Computed properties of Ti2Nb2Si3Pd (Pmmm)

This crystal was modelled from Ti2V2Si3Ge (Pm; itself made from TiSi by substitution) by replacing Ge by Pd, then replacing V by Nb.

How was it computed?
The geometry is from PBEsol (Quantum ESPRESSO, 40 Ry cutoff) under symmetry constraints. Values from the machine-learned potential PET-OMAD-S follow a separate relaxation.

Computing times, on virtual CPUs of a shared server
Method | k-points | One run
PBEsol (Quantum ESPRESSO) | 9×11×5 | 1.8 min on 8 CPUs
PET-OMAD-S | n/a | under 1 s on 1 CPU
One run is the wall time to compute the 8-atom cell from scratch, at fixed geometry with those k-points, plus any analysis of its bands, orbitals and charges, which differs between methods.

A machine-learned potential finds that this structure, once disturbed, distorts and gains at least 5 meV per atom. The density of states is a broadened average over interpolated bands, and can be 20% or more from the value at the Fermi level itself.

Where are the atoms?
The crystal is orthorhombic (Pmmm). Its primitive cell in POSCAR format:
Ti2Nb2Si3Pd
1.0
4.2608 0 -0.0007
0 3.5606 0
0.0013 0 7.8019
Si Ti Nb Pd
3 2 2 1
Direct
0.4492 0 0.25
0.4492 0 0.75
0.9492 0.5 0.25
0.9492 0 0.4907
0.9492 0 0.0093
0.4492 0.5 0.4847
0.4492 0.5 0.0153
0.9492 0.5 0.75

What does the calculation predict?
Method | Formation energy (eV/atom) | Volume per atom (Å³) | Bulk modulus (GPa) | Density of states within 0.4 eV of E_F (states/eV per atom)
PBEsol | −0.550 | 14.80 | n/a | 0.66
PET-OMAD-S | −0.571 | 14.78 | 164 | n/a

It has no band gap in PBEsol, and the states at the Fermi level are mainly Ti d and Nb d.

What is known of its stability?
At 0 K, PET-OMAD-S finds it unstable, with imaginary vibration in a supercell of 32 atoms (down to 59i cm⁻¹).